Relaxed structures: Ti3Co4Cu

One point defect at a time was put into Ti3Co4Cu: Cu-on-Ti antisite (8-fold site); Co vacancy (next to 6 Co, 1 Cu and 7 Ti). The perfect cell has 32 atoms. Its lattice was held, and the atoms relaxed.

A neutral Cu-on-Ti antisite (8-fold site) in Ti3Co4Cu (R-3m), 32-atom cell, relaxed in r2SCAN:
{"group": "R-3m", "cell": {"a": 8.184, "c": 20.119}, "sites": [["Co", "6c", 0, 0, 0.1236], ["Co", "6c", 0, 0, 0.3737], ["Co", "18h", 0.0026, 0.5013, 0.1204], ["Co", "18h", 0.0051, 0.5026, 0.3724], ["Cu", "3a", 0, 0, 0], ["Cu", "3b", 0, 0, 0.5], ["Cu", "9d", 0, 0.5, 0.5], ["Ti", "6c", 0, 0, 0.2427], ["Ti", "9e", 0, 0.5, 0], ["Ti", "18h", 0.0093, 0.5047, 0.7554]]}

A neutral Cu-on-Ti antisite (8-fold site) in Ti3Co4Cu (R-3m), 32-atom cell, relaxed in PBEsol:
{"group": "R-3m", "cell": {"a": 8.15, "c": 19.983}, "sites": [["Co", "6c", 0, 0, 0.1238], ["Co", "6c", 0, 0, 0.374], ["Co", "18h", 0.0027, 0.5014, 0.1203], ["Co", "18h", 0.0048, 0.5024, 0.3724], ["Cu", "3a", 0, 0, 0], ["Cu", "3b", 0, 0, 0.5], ["Cu", "9d", 0, 0.5, 0.5], ["Ti", "6c", 0, 0, 0.2431], ["Ti", "9e", 0, 0.5, 0], ["Ti", "18h", 0.0094, 0.5047, 0.7554]]}

A neutral Co vacancy (next to 6 Co, 1 Cu and 7 Ti) in Ti3Co4Cu (R-3m), 32-atom cell, relaxed in r2SCAN:
{"group": "R3m", "cell": {"a": 8.184, "c": 20.119}, "sites": [["Co", "3a", 0, 0, 0.1192], ["Co", "3a", 0, 0, 0.6296], ["Co", "3a", 0, 0, 0.8807], ["Co", "9b", 0.0004, 0.5002, 0.3717], ["Co", "9b", 0.0029, 0.5015, 0.6266], ["Co", "9b", 0.1671, 0.3342, 0.2137], ["Co", "9b", 0.1702, 0.3403, 0.4532], ["Cu", "3a", 0, 0, 0.4982], ["Cu", "9b", 0.1671, 0.3342, 0.8334], ["Ti", "3a", 0, 0, 0.0007], ["Ti", "3a", 0, 0, 0.2415], ["Ti", "3a", 0, 0, 0.7567], ["Ti", "9b", 0.001, 0.5005, 0.2427], ["Ti", "9b", 0.0158, 0.5079, 0.0013], ["Ti", "9b", 0.1704, 0.3408, 0.0912]]}

A neutral Co vacancy (next to 6 Co, 1 Cu and 7 Ti) in Ti3Co4Cu (R-3m), 32-atom cell, relaxed in PBEsol:
{"group": "R3m", "cell": {"a": 8.15, "c": 19.983}, "sites": [["Co", "3a", 0, 0, 0.3809], ["Co", "3a", 0, 0, 0.6194], ["Co", "3a", 0, 0, 0.8702], ["Co", "9b", 0.0011, 0.5006, 0.6194], ["Co", "9b", 0.0069, 0.5034, 0.3801], ["Co", "9b", 0.1668, 0.3336, 0.4616], ["Co", "9b", 0.1681, 0.3362, 0.2068], ["Cu", "3a", 0, 0, 0.0024], ["Cu", "9b", 0.0011, 0.5006, 0], ["Ti", "3a", 0, 0, 0.2585], ["Ti", "3a", 0, 0, 0.4995], ["Ti", "3a", 0, 0, 0.7436], ["Ti", "9b", 0.0064, 0.5032, 0.7422], ["Ti", "9b", 0.1674, 0.3347, 0.5904], ["Ti", "9b", 0.1743, 0.3486, 0.832]]}
